Relaxed structures: FeCuIr4Se8

One point defect at a time was put into FeCuIr4Se8: Se vacancy (next to 1 Fe and 3 Ir); Se vacancy (next to 1 Cu and 3 Ir); Fe-on-Ir antisite. The perfect cell has 28 atoms. Its lattice was held, and the atoms relaxed.

A neutral Se vacancy (next to 1 Fe and 3 Ir) in FeCuIr4Se8 (F-43m), 28-atom cell, spin-polarized, not the ground state, relaxed in PBE:
27
Lattice="0 0 -7.3919 0 7.3919 0 10.4537 0 0" pbc="T T T"
Cu 5.213 0 -7.371
Se 1.211 1.698 -7.357
Ir 9.202 1.862 -7.374
Fe 2.632 3.696 -7.373
Ir 9.202 5.53 -7.374
Se 1.211 5.694 -7.357
Se 9.025 3.696 -5.762
Se 9.283 0 -5.748
Ir 6.573 3.696 -5.605
Ir 1.322 0 -5.495
Se 3.801 0 -5.353
Se 4.039 3.696 -5.375
Fe 7.732 0 -3.872
Ir 3.881 1.831 -3.668
Se 6.407 2.016 -3.717
Cu 0.009 3.696 -3.721
Se 6.407 5.376 -3.717
Ir 3.881 5.561 -3.668
Se 1.375 1.664 -3.632
Se 1.375 5.727 -3.632
Se 3.765 0 -2.003
Se 4.029 3.696 -1.972
Ir 6.553 3.696 -1.855
Ir 1.302 0 -1.758
Se 9.053 3.696 -1.712
Se 6.697 1.985 -0.05
Se 6.697 5.407 -0.05

A neutral Se vacancy (next to 1 Cu and 3 Ir) in FeCuIr4Se8 (F-43m), 28-atom cell, spin-polarized, not the ground state, relaxed in PBE:
27
Lattice="0 0 -7.3919 0 7.3919 0 10.4537 0 0" pbc="T T T"
Se 9.204 0.079 -5.712
Se 9.058 3.749 -5.706
Ir 1.288 0.022 -5.539
Ir 6.615 3.741 -5.541
Se 4.089 3.658 -5.421
Se 3.776 7.372 -5.356
Se 1.43 1.706 -3.696
Ir 3.929 1.839 -3.696
Se 6.454 1.993 -3.696
Cu 0.023 3.708 -3.696
Se 6.434 5.374 -3.696
Ir 3.933 5.517 -3.696
Se 1.428 5.724 -3.696
Fe 7.834 7.377 -3.696
Se 4.089 3.658 -1.971
Se 3.776 7.372 -2.036
Ir 1.288 0.022 -1.853
Ir 6.615 3.741 -1.851
Se 9.204 0.079 -1.679
Se 9.058 3.749 -1.686
Se 1.173 1.719 0
Ir 9.151 1.972 0
Fe 2.625 3.696 0
Se 6.686 5.344 0
Ir 9.175 5.596 0
Se 1.212 5.707 0
Cu 4.93 6.959 0

A neutral Fe-on-Ir antisite in FeCuIr4Se8 (F-43m), 28-atom cell, spin-polarized, not the ground state, relaxed in PBE:
28
Lattice="0 0 -7.3919 0 7.3919 0 10.4537 0 0" pbc="T T T"
Se 9.272 0 -5.687
Se 9.01 3.692 -5.709
Ir 1.344 0.058 -5.522
Ir 6.513 3.642 -5.545
Se 3.991 3.661 -5.373
Se 3.837 0.042 -5.346
Se 1.474 1.753 -3.696
Fe 3.912 1.829 -3.696
Se 6.391 1.933 -3.696
Cu 10.444 3.73 -3.696
Se 6.42 5.351 -3.696
Ir 3.912 5.557 -3.696
Se 1.43 5.751 -3.696
Fe 7.847 7.358 -3.696
Se 3.837 0.042 -2.046
Se 3.991 3.661 -2.019
Ir 1.344 0.058 -1.87
Ir 6.513 3.642 -1.847
Se 9.272 0 -1.705
Se 9.01 3.692 -1.683
Se 1.206 1.736 0
Ir 9.141 1.857 0
Se 6.644 1.972 0
Fe 2.618 3.732 0
Se 6.643 5.33 0
Ir 9.137 5.532 0
Se 1.207 5.742 0
Cu 5.22 7.351 0
